Relaxed structures: SrCaSn2O6

In SrCaSn2O6, one O atom in 24 (site 4 of 4) was replaced by N, F or Cl. All runs used one cell of 40 atoms, in which the atoms and the lattice relaxed.

F substituting for O (site 4 of 4) in SrCaSn2O6 (Pmn21), 1 in 24, relaxed in r2SCAN:
40
Lattice="0.0077 5.7494 5.6313 0.0012 -5.7997 5.6825 8.0176 -0.0206 5.6632" pbc="T T T"
Sn 2.007 -1.433 2.886
O 1.606 0.323 3.995
O 1.664 -2.72 4.496
F 1.604 3.087 4.512
O 3.974 1.672 5.219
Sn 1.997 -4.368 5.732
Sn 5.985 1.416 5.691
Ca 4.079 -1.818 5.76
Sn 2.033 1.314 5.76
O 0.04 1.267 6.287
O 2.488 -0.363 6.781
O 5.611 -0.293 6.841
O 5.67 -3.097 7.329
O 2.372 2.667 7.272
O 5.671 2.668 7.31
O 2.333 -3.142 7.4
O 0.034 -1.712 8.127
O 8.009 -1.643 8.137
Sr 4.029 -4.588 8.476
Sn 2.03 -1.402 8.454
Sr 4.039 1.255 8.535
Ca 7.969 1.671 8.545
Sn 6.034 4.309 8.528
Sn 5.98 -1.462 8.552
O 3.971 -1.35 9.147
O 4.02 4.414 9.071
O 1.596 0.225 9.645
O 6.4 0.241 9.668
O 6.386 3.031 10.142
O 6.343 -2.735 10.157
O 4.023 1.577 10.964
Sr 7.99 -1.319 11.314
Sr 7.976 4.537 11.342
Sn 6.053 1.377 11.372
Ca 4.066 -1.777 11.495
O 8.003 -4.504 11.921
O 2.391 -0.347 12.477
O 5.662 -0.335 12.505
Ca 8.003 1.726 14.302
O 6.417 0.214 15.327

Cl substituting for O (site 4 of 4) in SrCaSn2O6 (Pmn21), 1 in 24, relaxed in r2SCAN:
40
Lattice="-0.0139 5.754 5.627 0.0226 -5.9338 5.81 8.0234 -0.1154 5.7247" pbc="T T T"
Sn 2.024 -1.52 2.939
O 1.611 0.21 4.071
O 1.728 -2.804 4.592
Cl 1.557 3.118 4.609
O 3.966 1.587 5.272
Sn 5.949 1.382 5.721
Sn 2.026 -4.495 5.82
Ca 4.152 -1.976 5.772
Sn 2.06 1.124 5.893
O 0.05 1.077 6.419
O 2.605 -0.542 6.787
O 5.646 -0.346 6.954
O 5.675 2.612 7.349
O 5.692 -3.211 7.418
O 2.37 2.507 7.414
O 2.346 -3.275 7.494
O 0.037 -1.794 8.139
O 8.01 -1.818 8.298
Sn 2.049 -1.453 8.45
Sr 4.025 -4.749 8.605
Ca 7.932 1.559 8.56
Sn 5.962 -1.598 8.681
Sr 4.098 1.195 8.661
Ca 0.005 1.667 8.724
O 4.026 4.355 9.086
O 3.98 -1.435 9.237
O 1.64 0.186 9.653
O 6.426 0.114 9.779
O 6.333 2.939 10.208
O 6.277 -2.895 10.293
O 4.044 1.415 11.092
Sr 7.983 -1.533 11.398
Sn 6.09 1.223 11.498
Ca 4.072 -1.922 11.638
Sr 7.764 4.569 11.552
O 8.013 -4.655 12.049
O 2.334 -0.502 12.629
O 5.641 -0.484 12.657
Sn 6.066 -1.665 14.359
O 6.418 0.028 15.502

Cl substituting for O (site 4 of 4) in SrCaSn2O6 (Pmn21), 1 in 24, relaxed in PBEsol:
40
Lattice="-0.0137 5.7567 5.6137 0.0245 -5.9328 5.7924 8.0153 -0.1147 5.7107" pbc="T T T"
Sn 2.022 -1.52 2.931
O 1.588 0.223 4.049
O 1.688 -2.802 4.582
Cl 1.54 3.129 4.613
O 3.96 1.61 5.223
Sn 5.94 1.385 5.707
Sn 2.024 -4.493 5.803
Ca 4.168 -1.983 5.76
Sn 2.064 1.122 5.876
O 0.054 1.065 6.431
O 2.626 -0.554 6.755
O 5.625 -0.36 6.92
O 5.645 2.603 7.347
O 5.657 -3.223 7.412
O 2.405 2.509 7.394
O 2.357 -3.29 7.495
O 0.039 -1.821 8.093
O 8.001 -1.836 8.247
Sn 2.049 -1.453 8.427
Ca 7.936 1.577 8.545
Sr 4.019 -4.769 8.57
Sr 4.096 1.174 8.635
Sn 5.954 -1.597 8.66
Ca 0.006 1.682 8.711
O 4.021 4.377 9.094
O 3.975 -1.413 9.244
O 1.624 0.197 9.614
O 6.438 0.134 9.736
O 6.343 2.961 10.203
O 6.296 -2.882 10.278
O 4.041 1.442 11.039
Sr 7.974 -1.51 11.363
Sn 6.088 1.228 11.469
Sr 7.755 4.592 11.521
Ca 4.06 -1.938 11.615
O 8.005 -4.668 12.044
O 2.353 -0.506 12.585
O 5.621 -0.493 12.609
Sn 6.062 -1.661 14.321
O 6.434 0.046 15.448
